Computed properties of Mg8SiGe3 (Pm-3m)

This crystal was built from Mg2Ge (Fm-3m) by replacing 25% of the Ge by Si in an ordered pattern.

The geometry is from PBE (VASP, 500 eV cutoff) under symmetry constraints. Single-point runs followed with the hybrid PBE0 (VASP). Values from the machine-learned potential PET-MAD-S 1.6 follow a separate relaxation.

Computing times, on virtual CPUs of a shared server
Method | k-points | One run
PBE (VASP) | 4×4×4 | 70 s on 1 CPU
PBE0 (VASP) | 2×2×2 | 3.8 min on 1 CPU
PET-MAD-S 1.6 | n/a | under 1 s on 1 CPU
One run is the wall time to compute the 12-atom cell from scratch, at fixed geometry with those k-points, plus any analysis of its bands, orbitals and charges, which differs between methods.

The crystal is cubic (Pm-3m). Its primitive cell in fractional coordinates:
a, b, c = 6.399, 6.399, 6.399 Å; α, β, γ = 90°, 90°, 90°
Mg 0.7507 0.7507 0.7507
Mg 0.7507 0.2493 0.2493
Mg 0.2493 0.7507 0.2493
Mg 0.2493 0.2493 0.7507
Mg 0.2493 0.2493 0.2493
Mg 0.2493 0.7507 0.7507
Mg 0.7507 0.2493 0.7507
Mg 0.7507 0.7507 0.2493
Si 0 0 0
Ge 0 0.5 0.5
Ge 0.5 0 0.5
Ge 0.5 0.5 0

At 0 K, PBE finds no imaginary vibration at the zone centre.

Property | Method and value
Band gap (eV) | PBE gives 0.11, PBE0 gives 1.16
Formation energy (eV/atom) | PBE gives −0.246, PET-MAD-S 1.6 gives −0.320
Volume per atom (Å³) | PBE gives 21.84, PET-MAD-S 1.6 gives 21.40
Bulk modulus (GPa) | PBE gives 52, PET-MAD-S 1.6 gives 56
Shear modulus (GPa) | PBE gives 44, PET-MAD-S 1.6 gives 47
Debye temperature from elasticity (K) | PBE gives 464, PET-MAD-S 1.6 gives 479

The PBE gap is so narrow that the bands may be crossed or inverted.